Crystal record: Ru3Sb (Pmmn)

This crystal was derived from Ni3Sb (Pmmn) by replacing Ni by Ru.

The geometry is from PBEsol (VASP, 500 eV cutoff) under symmetry constraints. Single-point runs followed with SCAN (VASP). Values from the machine-learned potential MACE-MPA-0 follow a separate relaxation.

Computing times, on virtual CPUs of a shared server
Method | k-points | One run
PBEsol (VASP) | 9×7×8 | 2.5 min on 2 CPUs
SCAN (VASP) | 9×7×8 | 2.6 min on 12 CPUs
MACE-MPA-0 | n/a | under 1 s on 1 CPU
One run is the wall time to compute the 8-atom cell from scratch, at fixed geometry with those k-points, plus any analysis of its bands, orbitals and charges, which differs between methods.

The density of states is a broadened average over interpolated bands, and can be 20% or more from the value at the Fermi level itself.

The crystal is orthorhombic (Pmmn). Its primitive cell in extended XYZ format, in Å:
8
Lattice="4.4311 0 0 0 5.6157 0 0 0 4.7609" pbc="T T T"
Ru 0 2.808 3.196
Ru 2.216 0 1.565
Ru 0 4.181 0.731
Ru 2.216 4.242 4.03
Ru 0 1.434 0.731
Ru 2.216 1.373 4.03
Sb 2.216 2.808 1.642
Sb 0 0 3.119

Property | PBEsol | MACE-MPA-0 | SCAN
Formation energy (eV/atom) | 0.157 | 0.126 | n/a
Volume per atom (Å³) | 14.81 | 14.96 | n/a
Bulk modulus (GPa) | 260 | 234 | n/a
Density of states at E_F (states/eV per atom) | 0.98 | n/a | 0.89
Shear modulus (GPa) | 77 | 69 | n/a
Debye temperature from elasticity (K) | 348 | 328 | n/a
Highest phonon at Γ (cm⁻¹) | 239 | 173 | n/a

It has no band gap in PBEsol, and the states at the Fermi level are mainly Ru d.

At 0 K, PBEsol finds no imaginary vibration at the zone centre. In PBEsol it is unstable against its elements.